Relaxed structures: TaVO5

In TaVO5, every O atom was replaced by S or Se. Each began in the structure of TaVO5, and the atoms and the lattice relaxed within its symmetry.

TaVO5 (P2/m), unstable to distortion according to a learned potential, relaxed in PBEsol (VASP):
{"group": "P2/m", "cell": {"a": 3.821, "b": 3.676, "c": 12.557, "beta": 96.04}, "sites": [["O", "1c", 0, 0, 0.5], ["O", "1d", 0.5, 0, 0], ["O", "2m", 0.0219, 0, 0.1745], ["O", "2m", 0.4253, 0, 0.6968], ["O", "2n", 0.1782, 0.5, 0.3635], ["O", "2n", 0.484, 0.5, 0.8551], ["Ta", "2m", 0.0656, 0, 0.3513], ["V", "2m", 0.4272, 0, 0.8585]]}

TaVO5 (P2/m), unstable to distortion according to a learned potential, relaxed in AM05 (SIESTA):
{"group": "P2/m", "cell": {"a": 3.843, "b": 3.674, "c": 12.561, "beta": 95.82}, "sites": [["O", "1c", 0, 0, 0.5], ["O", "1d", 0.5, 0, 0], ["O", "2m", 0.0147, 0, 0.1744], ["O", "2m", 0.4327, 0, 0.6959], ["O", "2n", 0.164, 0.5, 0.3605], ["O", "2n", 0.4891, 0.5, 0.8545], ["Ta", "2m", 0.0539, 0, 0.3508], ["V", "2m", 0.4297, 0, 0.8584]]}

TaVSe5 (P2/m), spin-polarized, unstable to distortion according to a learned potential, relaxed in PBEsol (VASP):
{"group": "P2/m", "cell": {"a": 4.939, "b": 4.854, "c": 15.713, "beta": 90.04}, "sites": [["Se", "1c", 0, 0, 0.5], ["Se", "1d", 0.5, 0, 0], ["Se", "2m", 0.0006, 0, 0.1758], ["Se", "2m", 0.4986, 0, 0.6918], ["Se", "2n", 0.002, 0.5, 0.3394], ["Se", "2n", 0.4994, 0.5, 0.8485], ["Ta", "2m", 0.0016, 0, 0.3432], ["V", "2m", 0.4996, 0, 0.8545]]}

TaVSe5 (P2/m), spin-polarized, unstable to distortion according to a learned potential, relaxed in AM05 (SIESTA):
{"group": "P2/m", "cell": {"a": 5.018, "b": 4.883, "c": 15.584, "beta": 90.06}, "sites": [["Se", "1c", 0, 0, 0.5], ["Se", "1d", 0.5, 0, 0], ["Se", "2m", 0.0009, 0, 0.1738], ["Se", "2m", 0.4965, 0, 0.6841], ["Se", "2n", 0.0039, 0.5, 0.3384], ["Se", "2n", 0.4989, 0.5, 0.8435], ["Ta", "2m", 0.0048, 0, 0.3413], ["V", "2m", 0.4998, 0, 0.8522]]}
